Crystal record: MgCdPbGeO6 (R3)

MgCdPbGeO6 was derived from Zn2SnGeO6 (R3; itself made from ZnSnO3 by substitution) by replacing Zn by Mg, then replacing 50% of the Mg by Cd in an ordered pattern, then replacing Sn by Hf, then replacing Hf by Pb.

r2SCAN: meta-GGA DFT (VASP), gave the structure
HSE06@PBE: hybrid DFT (GPAW), at the r2SCAN geometry
PBEsol: plane-wave DFT (VASP), relaxed for itself

Computing times, on virtual CPUs of a shared server
Method | k-points | One run
r2SCAN (VASP) | 6×6×6 | not given
r2SCAN (GPAW) | 6×6×6 | 5.6 min on 8 CPUs
PBEsol (VASP) | 6×6×6 | not given
mBJ (VASP) | 6×6×6 | not given
HSE06@PBE (GPAW) | 3×3×3 | 2.2 min on 2 CPUs
One run is the wall time to compute the 10-atom cell from scratch, at fixed geometry with those k-points, plus any analysis of its bands, orbitals and charges, which differs between methods.

The HSE06@PBE k-mesh misses a band edge, which was reached by a step of 0.11 eV along the r2SCAN bands. Spin-orbit coupling is left out of the properties listed below, though the crystal holds Pb.

data_MgCdPbGeO6
_symmetry_space_group_name_H-M 'R3'
_symmetry_Int_Tables_number 146
_cell_length_a 5.314
_cell_length_b 5.314
_cell_length_c 14.206
_cell_angle_alpha 90
_cell_angle_beta 90
_cell_angle_gamma 120
loop_
_atom_site_label
_atom_site_fract_x
_atom_site_fract_y
_atom_site_fract_z
O1 0.0609 0.331 0.1044
O2 0.3329 0.3773 0.2562
Cd1 0 0 0.7263
Mg1 0 0 0.201
Ge1 0 0 0.5033
Pb1 0 0 0.9903

Band gap (eV): r2SCAN gives 1.01, HSE06@PBE gives 1.86, PBEsol gives 0.57
Formation energy (eV/atom): r2SCAN gives −1.702, PBEsol gives −1.585
Volume per atom (Å³): r2SCAN gives 11.58, PBEsol gives 11.61
Harmonic-mean electron mass (m_e): r2SCAN gives 0.226, PBEsol gives 0.192
Harmonic-mean hole mass (m_e): r2SCAN gives 1.88, PBEsol gives 1.84

In r2SCAN the gap is indirect; the valence edge is mainly O p; the conduction edge is mainly O p and Pb s. mBJ in the program VASP disagrees on the harmonic-mean electron mass, giving 0.333 m_e.

At 0 K, the machine-learned potential PET-OMat-S finds no imaginary vibration in a supercell of 80 atoms.